Computed properties of PVSe4 (P-6m2)

PVSe4 was modelled from SbVSe4 (P-6m2; itself made from WSe2 by substitution) by replacing Sb by P.

Method
Structure relaxed by PBE+D3(BJ) in the program GPAW.

Computing times, on virtual CPUs of a shared server
Method | k-points | One run
PBE+D3(BJ) (GPAW) | 13×13×3 | 5.5 min on 2 CPUs
One run is the wall time to compute the 6-atom cell from scratch, at fixed geometry with those k-points, plus any analysis of its bands, orbitals and charges, which differs between methods.

A machine-learned potential finds that this structure, once disturbed, distorts and gains at least 89 meV per atom. The density of states is a broadened average over interpolated bands, and can be 20% or more from the value at the Fermi level itself. The formation energy's elemental references include orthorhombic P. The spins were started parallel, and another order may lie lower.

Structure
data_PVSe4
_symmetry_space_group_name_H-M 'P-6m2'
_symmetry_Int_Tables_number 187
_cell_length_a 3.288
_cell_length_b 3.288
_cell_length_c 12.778
_cell_angle_alpha 90
_cell_angle_beta 90
_cell_angle_gamma 120
loop_
_atom_site_label
_atom_site_fract_x
_atom_site_fract_y
_atom_site_fract_z
V1 0.6667 0.3333 0.5
Se1 0.3333 0.6667 0.3747
Se2 0.6667 0.3333 0.1335
P1 0.3333 0.6667 0

Properties
Property | PBE+D3(BJ)
Formation energy (eV/atom) | −0.222
Spin moment per atom (μB) | 0.16
Volume per atom (Å³) | 19.93
Density of states at E_F (states/eV per atom) | 0.33

It has no band gap in PBE+D3(BJ), and the states at the Fermi level are mainly Se p and V d.